Computed properties of Ba2Cu4Zn5 (C2/m)

The starting structure is a calculated one from the Alexandria database (agm003364607).

The geometry is from r2SCAN (our DFT code, 500 eV cutoff) under symmetry constraints. Single-point runs followed with the hybrid HSE06 (our DFT code). Values from PBEsol (our DFT code) and the machine-learned potential PET-OMat-S follow a separate relaxation.

Computing times, on virtual CPUs of a shared AMD EPYC server
Method | k-points | One run
r2SCAN (our DFT code) | 7×7×6 | 1.9 min on 2 CPUs
r2SCAN (VASP) | 7×7×6 | not given
PBEsol (our DFT code) | 7×7×6 | 1.9 min on 1 CPU
r2SCAN+SOC (our DFT code) | 7×7×6 | 2.5 min on 4 CPUs
OFR2 (VASP) | 7×7×6 | not given
HSE06 (our DFT code) | 7×7×6 | 72 s on 12 CPUs
PET-OMat-S | n/a | under 1 s on 1 CPU
One run is the wall time to compute the 11-atom cell from scratch, at fixed geometry with those k-points, plus any analysis of its bands, orbitals and charges, which differs between methods.

HSE06 tends to make a metal's bands too wide and its moments too large, so a GGA is often nearer to measurement. The density of states is a broadened average over interpolated bands, and can be 20% or more from the value at the Fermi level itself.

Monoclinic, C2/m (No. 12), with a = 12.973 Å, b = 5.490 Å, c = 7.860 Å, β = 127.3°
Cu 4i (0.2255, 0, 0.066), 4i (0.3941, 0, 0.445)
Zn 2a (0, 0, 0), 8j (0.4472, 0.246, 0.230)
Ba 4i (0.2696, 0, 0.694)

Formation energy (eV/atom): r2SCAN gives −0.086, PBEsol gives −0.062, PET-OMat-S gives −0.100
Volume per atom (Å³): r2SCAN gives 20.25, PBEsol gives 19.58, PET-OMat-S gives 21.19
Bulk modulus (GPa): PBEsol gives 54, PET-OMat-S gives 44
Density of states within 0.4 eV of E_F (states/eV per atom): r2SCAN gives 0.44, HSE06 gives 0.39, PBEsol gives 0.46
Shear modulus (GPa): PBEsol gives 22, PET-OMat-S gives 16
Debye temperature from elasticity (K): PBEsol gives 227, PET-OMat-S gives 197
Highest phonon at Γ (cm⁻¹): PBEsol gives 250, PET-OMat-S gives 226

It has no band gap in r2SCAN. It has none in HSE06 either.

At 0 K, PBEsol finds no imaginary vibration at the zone centre.